Relaxed structures: AlB3N4

In AlB3N4, every N atom was replaced by P, As or Sb. Each began in the structure of AlB3N4, and the atoms and the lattice relaxed within its symmetry.

AlB3P4 (C2/m), relaxed in rVV10:
{"group": "C2/m", "cell": {"a": 11.439, "b": 6.624, "c": 7.428, "beta": 105.24}, "sites": [["Al", "4i", 0.2245, 0, 0.4264], ["B", "4i", 0.2011, 0.5, 0.2583], ["B", "8j", 0.0523, 0.2466, 0.7401], ["P", "4i", 0.0264, 0, 0.2498], ["P", "4i", 0.0316, 0.5, 0.2591], ["P", "8j", 0.2185, 0.2484, 0.7504]]}

AlB3As4 (C2/m), relaxed in rVV10:
{"group": "C2/m", "cell": {"a": 12.023, "b": 6.967, "c": 9.276, "beta": 128.92}, "sites": [["Al", "4i", 0.2063, 0, 0.4303], ["As", "4i", 0.0504, 0, 0.741], ["As", "4i", 0.0548, 0.5, 0.7542], ["As", "8j", 0.1853, 0.2463, 0.2264], ["B", "4i", 0.125, 0.5, 0.2644], ["B", "8j", 0.1339, 0.2465, 0.7415]]}

AlB3Sb4 (C2/m), relaxed in rVV10:
{"group": "C2/m", "cell": {"a": 12.896, "b": 7.849, "c": 6.793, "beta": 90.49}, "sites": [["Al", "4i", 0.2398, 0, 0.6078], ["B", "4i", 0.2249, 0.5, 0.6903], ["B", "8j", 0.0191, 0.2419, 0.1213], ["Sb", "4i", 0.0399, 0, 0.7049], ["Sb", "4i", 0.0426, 0.5, 0.7156], ["Sb", "8j", 0.1981, 0.2357, 0.1816]]}
